Monoclinic Hf4VRuN4 from first principles

This crystal was derived from Hf2TiN2 (C2/m) by replacing 50% of the Ti by V in an ordered pattern, then replacing Ti by Ru.

Our DFT code relaxed the cell in r2SCAN, with our DFT code's soft PAW datasets, plane waves to 500 eV, Gaussian smearing of 0.1 eV. A copy was also relaxed with the hybrid HSE06 (our DFT code) and the machine-learned potential MACE-MPA-0.

Computing times, on virtual CPUs of a shared AMD EPYC server
Method | k-points | One run
r2SCAN (our DFT code) | 8×8×6 | 3 min on 1 CPU
r2SCAN (VASP) | 8×8×6 | not given
v2-sregTM (VASP) | 8×8×6 | not given
r2SCAN (our DFT code, second run) | 8×8×6 | 92 s on 1 CPU
HSE06 (our DFT code) | 8×8×6 | 1.9 min on 8 CPUs
MACE-MPA-0 | n/a | under 1 s on 1 CPU
PBEsol+DMFT (w2dynamics) | 8×8×6 | not given
One run is the wall time to compute the 10-atom cell from scratch, at fixed geometry with those k-points, plus any analysis of its bands, orbitals and charges, which differs between methods. DMFT's k-points and times are for primitive cells, which can have fewer atoms, and one run covers its bands and all the iterations of its loop.

HSE06 tends to make a metal's bands too wide and its moments too large, so a GGA is often nearer to measurement. The density of states is a broadened average over interpolated bands, and can be 20% or more from the value at the Fermi level itself.

The crystal is monoclinic (Cm). Its primitive cell in fractional coordinates:
a, b, c = 5.432, 5.432, 6.19 Å; α, β, γ = 112.78°, 112.78°, 48.92°
N 0.1704 0.1704 0.0853
N 0.8363 0.8363 0.9281
N 0.4844 0.4844 0.751
N 0.5003 0.5003 0.2378
V 0.3642 0.3642 0.4009
Ru 0.6503 0.6503 0.5957
Hf 0.0262 0.0262 0.2778
Hf 0.9698 0.9698 0.719
Hf 0.3156 0.3156 0.8862
Hf 0.6825 0.6825 0.1181

Property | r2SCAN | HSE06 | MACE-MPA-0
Formation energy (eV/atom) | −1.416 | −1.362 | −1.311
Volume per atom (Å³) | 12.46 | 12.38 | 12.72
Bulk modulus (GPa) | n/a | n/a | 208
Density of states at E_F (states/eV per atom) | 0.46 | 0.29 | n/a

It has no band gap in r2SCAN, and the states at the Fermi level are mainly Hf d, V d and Ru d. It has none in HSE06 either. Dynamical mean-field theory (PBEsol+DMFT in w2dynamics; U = 4.8 eV and J = 0.62 eV on Ru d; U = 5.8 eV and J = 0.64 eV on V d; a static U of 6 eV on N p) describes the paramagnet at 600 K. Such results depend on U and J, and some true Mott insulators stay metals. The paramagnet is a Fermi liquid. It has a mass enhancement of 1.2 and no large unscreened d moment.

At 0 K, MACE-MPA-0 finds no imaginary vibration in a supercell of 80 atoms.